Computed properties of Sn3STe2 (Cm)

This crystal was built from Ge3STe2 (Cm; itself made from GeTe by substitution) by replacing Ge by Sn. Relaxed with PBEsol (VASP) in place of PBEsol (our DFT code), this cell has a mean distance to the nearest neighbour of 3.00 Å in place of 2.96 Å, so its geometry is uncertain.

Method
Our DFT code relaxed the cell in r2SCAN, with our DFT code's soft PAW datasets, plane waves to 500 eV, Gaussian smearing of 0.02 eV. A copy was also relaxed with the hybrid HSE06 (our DFT code), PBEsol (our DFT code) and the machine-learned potential PET-OMat-S.

Computing times, on virtual CPUs of a shared AMD EPYC server
Method | k-points | One run
r2SCAN (our DFT code) | 8×8×3 | 68 s on 1 CPU
PBEsol (our DFT code) | 8×8×3 | 58 s on 1 CPU
r2SCAN+rVV10 (our DFT code) | 8×8×3 | 42 s on 1 CPU
HSE06 (our DFT code) | 4×4×2 | 89 s on 1 CPU
HISS (our DFT code) | 4×4×2 | 1.7 min on 1 CPU
PET-OMat-S | n/a | under 1 s on 1 CPU
One run is the wall time to compute the 6-atom cell from scratch, at fixed geometry with those k-points, plus any analysis of its bands, orbitals and charges, which differs between methods. Semilocal runs correct the energies, forces and stresses of HSE06 (our DFT code) and HISS (our DFT code) for a coarse k-mesh, and a single run's time leaves them out.

Spin-orbit coupling is left out of the properties listed below, though the crystal holds Te. The formation energy's elemental references include the S8 molecule. The HSE06 k-mesh is coarse, which can put its gap about 0.1 eV off.

Structure
data_Sn3STe2
_symmetry_space_group_name_H-M 'Cm'
_symmetry_Int_Tables_number 8
_cell_length_a 7.913
_cell_length_b 4.37
_cell_length_c 10.588
_cell_angle_alpha 90
_cell_angle_beta 91.5
_cell_angle_gamma 90
loop_
_atom_site_label
_atom_site_fract_x
_atom_site_fract_y
_atom_site_fract_z
S1 0.6219 0 0.842
Sn1 0.007 0 0.9779
Sn2 0.3445 0 0.6895
Sn3 0.6686 0 0.3333
Te1 0.9703 0 0.5163
Te2 0.3037 0 0.1619

Stability
The polar vibrations of monochalcogenides of Ge, Sn or Pb are sensitive to the pseudopotential, the basis and, with a narrow gap or none, the k-mesh. Under one functional, two programs can differ on them by tens of cm⁻¹, and even on whether the cell is stable, so a difference between methods needn't come from the functional. At 0 K, PBEsol finds no imaginary vibration at the zone centre. PBEsol in the program VASP relaxes the crystal into a higher symmetry, or very nearly so.

Properties
Band gap (eV): r2SCAN gives 0.33, HSE06 gives 0.36
Formation energy (eV/atom): r2SCAN gives −0.302, HSE06 gives −0.288, PBEsol gives −0.336, PET-OMat-S gives −0.326
Volume per atom (Å³): r2SCAN gives 30.50, HSE06 gives 30.12, PBEsol gives 28.42, PET-OMat-S gives 30.48
Bulk modulus (GPa): r2SCAN gives 29, PBEsol gives 43, PET-OMat-S gives 29
Harmonic-mean electron mass (m_e): HSE06 gives 0.130
Harmonic-mean hole mass (m_e): r2SCAN gives 0.09, HSE06 gives 0.08

In r2SCAN the gap is direct; the valence edge is mainly Te p and Sn s; the conduction edge is mainly Sn p.